Relaxed structures: ScAlN2

Biaxial strain was applied to ScAlN2 in the (001) plane. Positive strain is tensile. Indices refer to the conventional cell of the ordered crystal (P-4m2). The atoms and the rest of the lattice relaxed, so that the only stress is the imposed one.

ScAlN2 (P-4m2), relaxed in WC (SIESTA):
{"group": "P-4m2", "cell": {"a": 3.265, "c": 4.641}, "sites": [["Al", "1c", 0.5, 0.5, 0.5], ["N", "2g", 0, 0.5, 0.274], ["Sc", "1a", 0, 0, 0]]}

ScAlN2 (P-4m2), -2% biaxial strain in the (001) plane, relaxed in r2SCAN (VASP):
{"group": "P-4m2", "cell": {"a": 3.196, "c": 4.769}, "sites": [["Al", "1c", 0.5, 0.5, 0.5], ["N", "2g", 0, 0.5, 0.2773], ["Sc", "1a", 0, 0, 0]]}

ScAlN2 (P-4m2), -2% biaxial strain in the (001) plane, relaxed in PBEsol (VASP):
{"group": "P-4m2", "cell": {"a": 3.189, "c": 4.759}, "sites": [["Al", "1c", 0.5, 0.5, 0.5], ["N", "2g", 0, 0.5, 0.275], ["Sc", "1a", 0, 0, 0]]}

ScAlN2 (P-4m2), -2% biaxial strain in the (001) plane, relaxed in SCAN (VASP):
{"group": "P-4m2", "cell": {"a": 3.195, "c": 4.761}, "sites": [["Al", "1c", 0.5, 0.5, 0.5], ["N", "2g", 0, 0.5, 0.2776], ["Sc", "1a", 0, 0, 0]]}

ScAlN2 (P-4m2), -2% biaxial strain in the (001) plane, relaxed in WC (SIESTA):
{"group": "P-4m2", "cell": {"a": 3.199, "c": 4.755}, "sites": [["Al", "1c", 0.5, 0.5, 0.5], ["N", "2g", 0, 0.5, 0.2735], ["Sc", "1a", 0, 0, 0]]}

ScAlN2 (P-4m2), -1% biaxial strain in the (001) plane, relaxed in r2SCAN (VASP):
{"group": "P-4m2", "cell": {"a": 3.229, "c": 4.717}, "sites": [["Al", "1c", 0.5, 0.5, 0.5], ["N", "2g", 0, 0.5, 0.2776], ["Sc", "1a", 0, 0, 0]]}

ScAlN2 (P-4m2), -1% biaxial strain in the (001) plane, relaxed in SCAN (VASP):
{"group": "P-4m2", "cell": {"a": 3.228, "c": 4.705}, "sites": [["Al", "1c", 0.5, 0.5, 0.5], ["N", "2g", 0, 0.5, 0.278], ["Sc", "1a", 0, 0, 0]]}

ScAlN2 (P-4m2), -1% biaxial strain in the (001) plane, relaxed in WC (SIESTA):
{"group": "P-4m2", "cell": {"a": 3.232, "c": 4.701}, "sites": [["Al", "1c", 0.5, 0.5, 0.5], ["N", "2g", 0, 0.5, 0.2737], ["Sc", "1a", 0, 0, 0]]}

ScAlN2 (P-4m2), +1% biaxial strain in the (001) plane, relaxed in r2SCAN (VASP):
{"group": "P-4m2", "cell": {"a": 3.294, "c": 4.602}, "sites": [["Al", "1c", 0.5, 0.5, 0.5], ["N", "2g", 0, 0.5, 0.2783], ["Sc", "1a", 0, 0, 0]]}

ScAlN2 (P-4m2), +1% biaxial strain in the (001) plane, relaxed in SCAN (VASP):
{"group": "P-4m2", "cell": {"a": 3.293, "c": 4.588}, "sites": [["Al", "1c", 0.5, 0.5, 0.5], ["N", "2g", 0, 0.5, 0.2788], ["Sc", "1a", 0, 0, 0]]}

ScAlN2 (P-4m2), +1% biaxial strain in the (001) plane, relaxed in WC (SIESTA):
{"group": "P-4m2", "cell": {"a": 3.297, "c": 4.579}, "sites": [["Al", "1c", 0.5, 0.5, 0.5], ["N", "2g", 0, 0.5, 0.2744], ["Sc", "1a", 0, 0, 0]]}

ScAlN2 (P-4m2), +2% biaxial strain in the (001) plane, relaxed in r2SCAN (VASP):
{"group": "P-4m2", "cell": {"a": 3.327, "c": 4.539}, "sites": [["Al", "1c", 0.5, 0.5, 0.5], ["N", "2g", 0, 0.5, 0.2788], ["Sc", "1a", 0, 0, 0]]}

ScAlN2 (P-4m2), +2% biaxial strain in the (001) plane, relaxed in SCAN (VASP):
{"group": "P-4m2", "cell": {"a": 3.326, "c": 4.522}, "sites": [["Al", "1c", 0.5, 0.5, 0.5], ["N", "2g", 0, 0.5, 0.2794], ["Sc", "1a", 0, 0, 0]]}

ScAlN2 (P-4m2), +2% biaxial strain in the (001) plane, relaxed in WC (SIESTA):
{"group": "P-4m2", "cell": {"a": 3.33, "c": 4.512}, "sites": [["Al", "1c", 0.5, 0.5, 0.5], ["N", "2g", 0, 0.5, 0.2748], ["Sc", "1a", 0, 0, 0]]}

ScAlN2 (P-4m2), +2% biaxial strain in the (001) plane, other dimensions held, relaxed in r2SCAN (VASP):
{"group": "P-4m2", "cell": {"a": 3.327, "c": 4.662}, "sites": [["Al", "1c", 0.5, 0.5, 0.5], ["N", "2g", 0, 0.5, 0.2775], ["Sc", "1a", 0, 0, 0]]}

ScAlN2 (P-4m2), +2% biaxial strain in the (001) plane, other dimensions held, relaxed in SCAN (VASP):
{"group": "P-4m2", "cell": {"a": 3.326, "c": 4.645}, "sites": [["Al", "1c", 0.5, 0.5, 0.5], ["N", "2g", 0, 0.5, 0.2779], ["Sc", "1a", 0, 0, 0]]}

ScAlN2 (P-4m2), +2% biaxial strain in the (001) plane, other dimensions held, relaxed in WC (SIESTA):
{"group": "P-4m2", "cell": {"a": 3.33, "c": 4.642}, "sites": [["Al", "1c", 0.5, 0.5, 0.5], ["N", "2g", 0, 0.5, 0.2734], ["Sc", "1a", 0, 0, 0]]}
